Crystal record: Sc2F3Cl3 (P-6m2)

Sc2F3Cl3 was modelled from Lu2F3Cl3 (P-6m2; itself made from LaF3 by substitution) by replacing Lu by Sc.

We optimised the atoms and lattice with plane-wave PBEsol in VASP, keeping the symmetry. We then ran the hybrid HSE06 (our DFT code) on the result. For comparison we relaxed it with the machine-learned potential PET-MAD-S 1.6.

Computing times, on virtual CPUs of a shared Intel Xeon (Granite Rapids) server
Method | k-points | One run
PBEsol (VASP) | 7×7×3 | not given
r2SCAN+rVV10 (our DFT code) | 7×7×3 | 31 s on 1 CPU
HSE06 (our DFT code) | 4×4×2 | 74 s on 1 CPU
PET-MAD-S 1.6 | n/a | under 1 s on 1 CPU
One run is the wall time to compute the 8-atom cell from scratch, at fixed geometry with those k-points, plus any analysis of its bands, orbitals and charges, which differs between methods.

A machine-learned potential finds that this structure, once disturbed, distorts and gains at least 518 meV per atom. The HSE06 k-mesh misses a band edge, which was reached by a step of 0.32 eV along the PBEsol bands.

{"space_group": "P-6m2 (No. 187)", "abc_angstrom": [4.375, 4.375, 7.36], "angles": [90, 90, 120], "sites": [["F", "2i", 0.6667, 0.3333, 0.2122], ["F", "1b", 0, 0, 0.5], ["Cl", "2h", 0.3333, 0.6667, 0.3202], ["Cl", "1a", 0, 0, 0], ["Sc", "1f", 0.6667, 0.3333, 0.5], ["Sc", "1c", 0.3333, 0.6667, 0]]}

Band gap (eV): PBEsol gives 2.14, HSE06 gives 3.75
Formation energy (eV/atom): PBEsol gives −2.470, PET-MAD-S 1.6 gives −2.749
Volume per atom (Å³): PBEsol gives 15.25, PET-MAD-S 1.6 gives 15.91
Harmonic-mean electron mass (m_e): PBEsol gives 1.515

In PBEsol the gap is nearly direct; the valence edge is mainly Cl p and F p; the conduction edge is mainly Sc d.

At 0 K, PBEsol in our DFT code finds it unstable, with imaginary vibration at the zone centre (down to 191i cm⁻¹).